Relaxed structures: Pt2In

The crystal structure of Pt2In at 15 GPa was changed from P63/mmc to Fm-3m or I4/mmm. The composition was held, and the atoms and the lattice relaxed at 15 GPa within each structure's symmetry.

Pt2In (P63/mmc), at 15 GPa, relaxed in SCAN+rVV10 (VASP):
{"group": "P6_3/mmc", "cell": {"a": 4.426, "c": 5.459}, "sites": [["In", "2d", "1/3", "2/3", 0.75], ["Pt", "2a", 0, 0, 0], ["Pt", "2c", "1/3", "2/3", 0.25]]}

Pt2In (Fm-3m), at 15 GPa, relaxed in r2SCAN (our DFT code):
{"group": "Fm-3m", "cell": {"a": 5.98}, "sites": [["In", "4a", 0, 0, 0], ["Pt", "8c", 0.25, 0.25, 0.25]]}

Pt2In (Fm-3m), at 15 GPa, relaxed in PBEsol (our DFT code):
{"group": "Fm-3m", "cell": {"a": 5.951}, "sites": [["In", "4a", 0, 0, 0], ["Pt", "8c", 0.25, 0.25, 0.25]]}

Pt2In (Fm-3m), at 15 GPa, relaxed in SCAN+rVV10 (VASP):
{"group": "Fm-3m", "cell": {"a": 5.93}, "sites": [["In", "4a", 0, 0, 0], ["Pt", "8c", 0.25, 0.25, 0.25]]}

Pt2In (Fm-3m), at 15 GPa, relaxed in r2SCAN+SOC (our DFT code):
{"group": "Fm-3m", "cell": {"a": 5.976}, "sites": [["In", "4a", 0, 0, 0], ["Pt", "8c", 0.25, 0.25, 0.25]]}

Pt2In (Fm-3m), at 15 GPa, relaxed in HSE06 (our DFT code):
{"group": "Fm-3m", "cell": {"a": 5.973}, "sites": [["In", "4a", 0, 0, 0], ["Pt", "8c", 0.25, 0.25, 0.25]]}

Pt2In (I4/mmm), at 15 GPa, relaxed in r2SCAN (our DFT code):
{"group": "I4/mmm", "cell": {"a": 2.903, "c": 11.142}, "sites": [["In", "2a", 0, 0, 0], ["Pt", "4e", 0, 0, 0.3361]]}

Pt2In (I4/mmm), at 15 GPa, relaxed in PBEsol (our DFT code):
{"group": "I4/mmm", "cell": {"a": 2.882, "c": 11.14}, "sites": [["In", "2a", 0, 0, 0], ["Pt", "4e", 0, 0, 0.3355]]}

Pt2In (I4/mmm), at 15 GPa, relaxed in SCAN+rVV10 (VASP):
{"group": "I4/mmm", "cell": {"a": 2.847, "c": 11.284}, "sites": [["In", "2a", 0, 0, 0], ["Pt", "4e", 0, 0, 0.3356]]}

Pt2In (I4/mmm), at 15 GPa, relaxed in r2SCAN+SOC (our DFT code):
{"group": "I4/mmm", "cell": {"a": 2.896, "c": 11.186}, "sites": [["In", "2a", 0, 0, 0], ["Pt", "4e", 0, 0, 0.3356]]}

Pt2In (I4/mmm), at 15 GPa, relaxed in HSE06 (our DFT code):
{"group": "I4/mmm", "cell": {"a": 2.903, "c": 11.085}, "sites": [["In", "2a", 0, 0, 0], ["Pt", "4e", 0, 0, 0.3363]]}
